Computed properties of CaZn3Te4 (Pm)

CaZn3Te4 was built from MgZn3S4 (Pm) by replacing S by Te, then replacing Mg by Ca.

r2SCAN: meta-GGA DFT (our DFT code), gave the structure
HSE06: hybrid DFT (VASP), at the r2SCAN geometry
PBEsol: plane-wave DFT (our DFT code), relaxed for itself

Computing times, on virtual CPUs of a shared AMD EPYC server
Method | k-points | One run
r2SCAN (our DFT code) | 3×6×3 | 65 s on 1 CPU
PBEsol (our DFT code) | 3×6×3 | 35 s on 1 CPU
r2SCAN+D3(BJ)-ATM (our DFT code) | 3×6×3 | 35 s on 1 CPU
HSE06 (VASP) | 2×3×2 | not given
HSEsol+SOC (our DFT code) | 2×3×2 | 3.4 min on 2 CPUs
One run is the wall time to compute the 8-atom cell from scratch, at fixed geometry with those k-points, plus any analysis of its bands, orbitals and charges, which differs between methods.

Spin-orbit coupling is left out of the properties listed below, though the crystal holds Te.

The crystal is monoclinic (Pm). Its primitive cell in fractional coordinates:
a, b, c = 7.349, 4.415, 7.928 Å; α, β, γ = 90°, 90.32°, 90°
Ca 0.0039 0 0.0026
Te 0.863 0 0.3567
Te 0.4168 0 0.0072
Te 0.8566 0.5 0.7954
Te 0.366 0.5 0.5021
Zn 0.5002 0 0.3467
Zn 0.5006 0.5 0.8256
Zn 0.9996 0.5 0.4954

Ca has 4 Te at 2.95 to 3.03 Å; Zn has 4 Te at 2.61 to 2.76 Å.

Band gap (eV): r2SCAN gives 1.47, HSE06 gives 1.92, PBEsol gives 0.97
Formation energy (eV/atom): r2SCAN gives −0.759, PBEsol gives −0.568
Volume per atom (Å³): r2SCAN gives 32.15, PBEsol gives 31.28
Harmonic-mean electron mass (m_e): r2SCAN gives 0.131, PBEsol gives 0.100
Long-wavelength refractive index: r2SCAN gives 2.61
Highest TO phonon at Γ (cm⁻¹): r2SCAN gives 227, PBEsol gives 225

In r2SCAN the gap is direct; the valence edge is mainly Te p; the conduction edge is mainly Zn s and Te s. mBEEF in the program VASP has no result, as its relaxation didn't settle in 14 steps.

At 0 K, r2SCAN finds a vibration that is very soft or unstable.